CoCu3Al2 (R-3m)

The starting structure is that of PtAl2 (Fm-3m), with half of the Al replaced by Cu and Pt replaced by equal parts of Co and Cu in one ordered arrangement.

How was it computed?
VASP relaxed the cell in PBEsol, with PBE PAW potentials (Al, Co, Cu), a 500 eV cutoff, Gaussian smearing of 0.1 eV. A copy was also relaxed with the machine-learned potential PET-OMat-S.

Computing times, on virtual CPUs of a shared server
Method | k-points | One run
PBEsol (VASP) | 11×11×11 | 3.6 min on 4 CPUs
PET-OMat-S | n/a | under 1 s on 1 CPU
One run is the wall time to compute the 6-atom cell from scratch, at fixed geometry with those k-points, plus any analysis of its bands, orbitals and charges, which differs between methods.

The density of states is a broadened average over interpolated bands, and can be 20% or more from the value at the Fermi level itself. Bulk CoCu3Al2 was computed with parallel spins. At its relaxed geometry under PBEsol, one antiparallel start ends within 15 meV per magnetic atom, so the true order is left open.

Where are the atoms?
data_CoCu3Al2
_symmetry_space_group_name_H-M 'R-3m'
_symmetry_Int_Tables_number 166
_cell_length_a 3.856
_cell_length_b 3.856
_cell_length_c 19.989
_cell_angle_alpha 90
_cell_angle_beta 90
_cell_angle_gamma 120
loop_
_atom_site_label
_atom_site_fract_x
_atom_site_fract_y
_atom_site_fract_z
Al1 0 0 0.3841
Co1 0 0 0.5
Cu1 0 0 0.1259
Cu2 0 0 0

What is known of its stability?
At 0 K, PET-OMat-S finds almost no stiffness against one strain. In PBEsol it is unstable against its elements.

What does the calculation predict?
Formation energy (eV/atom): PBEsol gives 0.213, PET-OMat-S gives 0.196
Spin moment per atom (μB): PBEsol gives 0.15
Volume per atom (Å³): PBEsol gives 14.30, PET-OMat-S gives 14.86
Density of states at E_F (states/eV per atom): PBEsol gives 0.78

It has no band gap in PBEsol, and the states at the Fermi level are mainly Co d and Cu d. The force field EAM has no result, as it relaxes the parent to another structure.